Relaxed structures: FePt2Ni

Biaxial strain was applied to FePt2Ni in the (001) plane. Positive strain is tensile. The atoms and the rest of the lattice relaxed, so that the only stress is the imposed one.

FePt2Ni (P4/mmm), spin-polarized, relaxed in HSE03 (our DFT code):
{"group": "P4/mmm", "cell": {"a": 3.885, "c": 3.657}, "sites": [["Fe", "1a", 0, 0, 0], ["Ni", "1c", 0.5, 0.5, 0], ["Pt", "2e", 0, 0.5, 0.5]]}

FePt2Ni (P4/mmm), -0.5% biaxial strain in the (001) plane, spin-polarized, relaxed in r2SCAN (our DFT code):
{"group": "P4/mmm", "cell": {"a": 3.835, "c": 3.662}, "sites": [["Fe", "1a", 0, 0, 0], ["Ni", "1c", 0.5, 0.5, 0], ["Pt", "2e", 0, 0.5, 0.5]]}

FePt2Ni (P4/mmm), -0.5% biaxial strain in the (001) plane, spin-polarized, relaxed in PBEsol (our DFT code):
{"group": "P4/mmm", "cell": {"a": 3.796, "c": 3.648}, "sites": [["Fe", "1a", 0, 0, 0], ["Ni", "1c", 0.5, 0.5, 0], ["Pt", "2e", 0, 0.5, 0.5]]}

FePt2Ni (P4/mmm), -0.5% biaxial strain in the (001) plane, spin-polarized, relaxed in LDA (VASP):
{"group": "P4/mmm", "cell": {"a": 3.768, "c": 3.617}, "sites": [["Fe", "1a", 0, 0, 0], ["Ni", "1c", 0.5, 0.5, 0], ["Pt", "2e", 0, 0.5, 0.5]]}

FePt2Ni (P4/mmm), -0.5% biaxial strain in the (001) plane, spin-polarized, relaxed in HSE06 (our DFT code):
{"group": "P4/mmm", "cell": {"a": 3.865, "c": 3.671}, "sites": [["Fe", "1a", 0, 0, 0], ["Ni", "1c", 0.5, 0.5, 0], ["Pt", "2e", 0, 0.5, 0.5]]}

FePt2Ni (P4/mmm), -0.5% biaxial strain in the (001) plane, spin-polarized, relaxed in HSE03 (our DFT code):
{"group": "P4/mmm", "cell": {"a": 3.865, "c": 3.675}, "sites": [["Fe", "1a", 0, 0, 0], ["Ni", "1c", 0.5, 0.5, 0], ["Pt", "2e", 0, 0.5, 0.5]]}

FePt2Ni (P4/mmm), +0.5% biaxial strain in the (001) plane, spin-polarized, relaxed in r2SCAN (our DFT code):
{"group": "P4/mmm", "cell": {"a": 3.874, "c": 3.619}, "sites": [["Fe", "1a", 0, 0, 0], ["Ni", "1c", 0.5, 0.5, 0], ["Pt", "2e", 0, 0.5, 0.5]]}

FePt2Ni (P4/mmm), +0.5% biaxial strain in the (001) plane, spin-polarized, relaxed in PBEsol (our DFT code):
{"group": "P4/mmm", "cell": {"a": 3.834, "c": 3.605}, "sites": [["Fe", "1a", 0, 0, 0], ["Ni", "1c", 0.5, 0.5, 0], ["Pt", "2e", 0, 0.5, 0.5]]}

FePt2Ni (P4/mmm), +0.5% biaxial strain in the (001) plane, spin-polarized, relaxed in LDA (VASP):
{"group": "P4/mmm", "cell": {"a": 3.806, "c": 3.573}, "sites": [["Fe", "1a", 0, 0, 0], ["Ni", "1c", 0.5, 0.5, 0], ["Pt", "2e", 0, 0.5, 0.5]]}

FePt2Ni (P4/mmm), +0.5% biaxial strain in the (001) plane, spin-polarized, relaxed in HSE06 (our DFT code):
{"group": "P4/mmm", "cell": {"a": 3.904, "c": 3.635}, "sites": [["Fe", "1a", 0, 0, 0], ["Ni", "1c", 0.5, 0.5, 0], ["Pt", "2e", 0, 0.5, 0.5]]}

FePt2Ni (P4/mmm), +0.5% biaxial strain in the (001) plane, spin-polarized, relaxed in HSE03 (our DFT code):
{"group": "P4/mmm", "cell": {"a": 3.904, "c": 3.638}, "sites": [["Fe", "1a", 0, 0, 0], ["Ni", "1c", 0.5, 0.5, 0], ["Pt", "2e", 0, 0.5, 0.5]]}

FePt2Ni (P4/mmm), +1% biaxial strain in the (001) plane, spin-polarized, relaxed in r2SCAN (our DFT code):
{"group": "P4/mmm", "cell": {"a": 3.893, "c": 3.599}, "sites": [["Fe", "1a", 0, 0, 0], ["Ni", "1c", 0.5, 0.5, 0], ["Pt", "2e", 0, 0.5, 0.5]]}

FePt2Ni (P4/mmm), +1% biaxial strain in the (001) plane, spin-polarized, relaxed in PBEsol (our DFT code):
{"group": "P4/mmm", "cell": {"a": 3.853, "c": 3.583}, "sites": [["Fe", "1a", 0, 0, 0], ["Ni", "1c", 0.5, 0.5, 0], ["Pt", "2e", 0, 0.5, 0.5]]}

FePt2Ni (P4/mmm), +1% biaxial strain in the (001) plane, spin-polarized, relaxed in LDA (VASP):
{"group": "P4/mmm", "cell": {"a": 3.825, "c": 3.551}, "sites": [["Fe", "1a", 0, 0, 0], ["Ni", "1c", 0.5, 0.5, 0], ["Pt", "2e", 0, 0.5, 0.5]]}

FePt2Ni (P4/mmm), +1% biaxial strain in the (001) plane, spin-polarized, relaxed in HSE06 (our DFT code):
{"group": "P4/mmm", "cell": {"a": 3.923, "c": 3.616}, "sites": [["Fe", "1a", 0, 0, 0], ["Ni", "1c", 0.5, 0.5, 0], ["Pt", "2e", 0, 0.5, 0.5]]}

FePt2Ni (P4/mmm), +1% biaxial strain in the (001) plane, spin-polarized, relaxed in HSE03 (our DFT code):
{"group": "P4/mmm", "cell": {"a": 3.924, "c": 3.619}, "sites": [["Fe", "1a", 0, 0, 0], ["Ni", "1c", 0.5, 0.5, 0], ["Pt", "2e", 0, 0.5, 0.5]]}

FePt2Ni (P4/mmm), +1% biaxial strain in the (001) plane, other dimensions held, spin-polarized, relaxed in r2SCAN (our DFT code):
{"group": "P4/mmm", "cell": {"a": 3.893, "c": 3.641}, "sites": [["Fe", "1a", 0, 0, 0], ["Ni", "1c", 0.5, 0.5, 0], ["Pt", "2e", 0, 0.5, 0.5]]}

FePt2Ni (P4/mmm), +1% biaxial strain in the (001) plane, other dimensions held, spin-polarized, relaxed in PBEsol (our DFT code):
{"group": "P4/mmm", "cell": {"a": 3.853, "c": 3.627}, "sites": [["Fe", "1a", 0, 0, 0], ["Ni", "1c", 0.5, 0.5, 0], ["Pt", "2e", 0, 0.5, 0.5]]}

FePt2Ni (P4/mmm), +1% biaxial strain in the (001) plane, other dimensions held, spin-polarized, relaxed in LDA (VASP):
{"group": "P4/mmm", "cell": {"a": 3.825, "c": 3.595}, "sites": [["Fe", "1a", 0, 0, 0], ["Ni", "1c", 0.5, 0.5, 0], ["Pt", "2e", 0, 0.5, 0.5]]}

FePt2Ni (P4/mmm), +1% biaxial strain in the (001) plane, other dimensions held, spin-polarized, relaxed in HSE06 (our DFT code):
{"group": "P4/mmm", "cell": {"a": 3.923, "c": 3.653}, "sites": [["Fe", "1a", 0, 0, 0], ["Ni", "1c", 0.5, 0.5, 0], ["Pt", "2e", 0, 0.5, 0.5]]}

FePt2Ni (P4/mmm), +1% biaxial strain in the (001) plane, other dimensions held, spin-polarized, relaxed in HSE03 (our DFT code):
{"group": "P4/mmm", "cell": {"a": 3.924, "c": 3.657}, "sites": [["Fe", "1a", 0, 0, 0], ["Ni", "1c", 0.5, 0.5, 0], ["Pt", "2e", 0, 0.5, 0.5]]}
